Relaxed structures: Li4Zn4As3P

In Li4Zn4As3P, one Zn atom in 8 was replaced by Cu or In. All runs used one cell of 24 atoms, in which the atoms and the lattice relaxed.

Li4Zn4As3P (P-43m), relaxed in r2SCAN (VASP):
{"group": "P-43m", "cell": {"a": 5.856}, "sites": [["As", "3d", 0, 0, 0.5], ["Li", "4e", 0.252, 0.252, 0.252], ["P", "1b", 0.5, 0.5, 0.5], ["Zn", "4e", 0.2539, 0.2539, 0.7461]]}

Li4Zn4As3P (P-43m), relaxed in AM05 (SIESTA):
{"group": "P-43m", "cell": {"a": 5.874}, "sites": [["As", "3d", 0, 0, 0.5], ["Li", "4e", 0.2515, 0.2515, 0.2515], ["P", "1b", 0.5, 0.5, 0.5], ["Zn", "4e", 0.2549, 0.2549, 0.7451]]}

Cu substituting for Zn in Li4Zn4As3P (P-43m), 1 in 8, relaxed in r2SCAN (VASP):
{"group": "R3m", "cell": {"a": 8.225, "c": 20.287}, "sites": [["As", "9b", 0.0004, 0.5002, 0.5001], ["As", "9b", 0.0043, 0.5022, 0.0003], ["Cu", "3a", 0, 0, 0.38], ["Li", "3a", 0, 0, 0.1237], ["Li", "3a", 0, 0, 0.6228], ["Li", "9b", 0, 0.5, 0.6259], ["Li", "9b", 0.0083, 0.5042, 0.1233], ["P", "3a", 0, 0, 0.0001], ["P", "3a", 0, 0, 0.4987], ["Zn", "3a", 0, 0, 0.8769], ["Zn", "9b", 0.1681, 0.3363, 0.7076], ["Zn", "9b", 0.171, 0.3421, 0.2087]]}

Cu substituting for Zn in Li4Zn4As3P (P-43m), 1 in 8, relaxed in PBEsol (VASP):
{"group": "R3m", "cell": {"a": 8.184, "c": 20.184}, "sites": [["As", "9b", 0.0002, 0.5001, 0.9999], ["As", "9b", 0.0059, 0.503, 0.5006], ["Cu", "3a", 0, 0, 0.8806], ["Li", "3a", 0, 0, 0.1227], ["Li", "3a", 0, 0, 0.6234], ["Li", "9b", 0.001, 0.5005, 0.1253], ["Li", "9b", 0.0078, 0.5039, 0.6239], ["P", "3a", 0, 0, 0.5], ["P", "3a", 0, 0, 0.9986], ["Zn", "3a", 0, 0, 0.3771], ["Zn", "9b", 0.1682, 0.3363, 0.2073], ["Zn", "9b", 0.1709, 0.3419, 0.7089]]}

Cu substituting for Zn in Li4Zn4As3P (P-43m), 1 in 8, relaxed in AM05 (SIESTA):
{"group": "R3m", "cell": {"a": 8.237, "c": 20.349}, "sites": [["As", "9b", 0.0001, 0.5, 0], ["As", "9b", 0.0054, 0.5027, 0.5006], ["Cu", "3a", 0, 0, 0.8811], ["Li", "3a", 0, 0, 0.1231], ["Li", "3a", 0, 0, 0.6239], ["Li", "9b", 0.0064, 0.5032, 0.6237], ["Li", "9b", 0.1668, 0.3336, 0.4583], ["P", "3a", 0, 0, 0.4999], ["P", "3a", 0, 0, 0.9986], ["Zn", "3a", 0, 0, 0.3773], ["Zn", "9b", 0.1686, 0.3373, 0.2072], ["Zn", "9b", 0.1719, 0.3438, 0.7089]]}

In substituting for Zn in Li4Zn4As3P (P-43m), 1 in 8, relaxed in r2SCAN (VASP):
{"group": "R3m", "cell": {"a": 8.396, "c": 20.621}, "sites": [["As", "9b", 0.1672, 0.3343, 0.3334], ["As", "9b", 0.1732, 0.3463, 0.8318], ["In", "3a", 0, 0, 0.8771], ["Li", "3a", 0, 0, 0.1229], ["Li", "3a", 0, 0, 0.6241], ["Li", "9b", 0.0051, 0.5025, 0.1241], ["Li", "9b", 0.1691, 0.3383, 0.96], ["P", "3a", 0, 0, 0.0048], ["P", "3a", 0, 0, 0.5], ["Zn", "3a", 0, 0, 0.3771], ["Zn", "9b", 0.1693, 0.3385, 0.7074], ["Zn", "9b", 0.1704, 0.3407, 0.2079]]}

In substituting for Zn in Li4Zn4As3P (P-43m), 1 in 8, relaxed in PBEsol (VASP):
{"group": "R3m", "cell": {"a": 8.361, "c": 20.525}, "sites": [["As", "9b", 0.1671, 0.3341, 0.3335], ["As", "9b", 0.1733, 0.3466, 0.8317], ["In", "3a", 0, 0, 0.8765], ["Li", "3a", 0, 0, 0.1226], ["Li", "3a", 0, 0, 0.624], ["Li", "9b", 0.0077, 0.5039, 0.1243], ["Li", "9b", 0.1679, 0.3358, 0.9599], ["P", "3a", 0, 0, 0.0045], ["P", "3a", 0, 0, 0.5003], ["Zn", "3a", 0, 0, 0.3769], ["Zn", "9b", 0.169, 0.338, 0.7073], ["Zn", "9b", 0.1706, 0.3413, 0.2083]]}

In substituting for Zn in Li4Zn4As3P (P-43m), 1 in 8, relaxed in PBE (GPAW):
{"group": "R3m", "cell": {"a": 8.495, "c": 20.836}, "sites": [["As", "9b", 0.1672, 0.3344, 0.3336], ["As", "9b", 0.1728, 0.3457, 0.8318], ["In", "3a", 0, 0, 0.8762], ["Li", "3a", 0, 0, 0.1222], ["Li", "3a", 0, 0, 0.624], ["Li", "9b", 0.009, 0.5045, 0.1245], ["Li", "9b", 0.1681, 0.3362, 0.96], ["P", "3a", 0, 0, 0.0038], ["P", "3a", 0, 0, 0.5005], ["Zn", "3a", 0, 0, 0.3771], ["Zn", "9b", 0.1692, 0.3385, 0.7072], ["Zn", "9b", 0.1705, 0.341, 0.2084]]}

In substituting for Zn in Li4Zn4As3P (P-43m), 1 in 8, relaxed in AM05 (SIESTA):
{"group": "R3m", "cell": {"a": 8.417, "c": 20.666}, "sites": [["As", "9b", 0.1673, 0.3346, 0.3335], ["As", "9b", 0.1731, 0.3461, 0.8317], ["In", "3a", 0, 0, 0.877], ["Li", "3a", 0, 0, 0.1232], ["Li", "3a", 0, 0, 0.6244], ["Li", "9b", 0.0074, 0.5037, 0.1241], ["Li", "9b", 0.1692, 0.3385, 0.9597], ["P", "3a", 0, 0, 0.0048], ["P", "3a", 0, 0, 0.5003], ["Zn", "3a", 0, 0, 0.3773], ["Zn", "9b", 0.1697, 0.3393, 0.7072], ["Zn", "9b", 0.171, 0.3419, 0.2082]]}
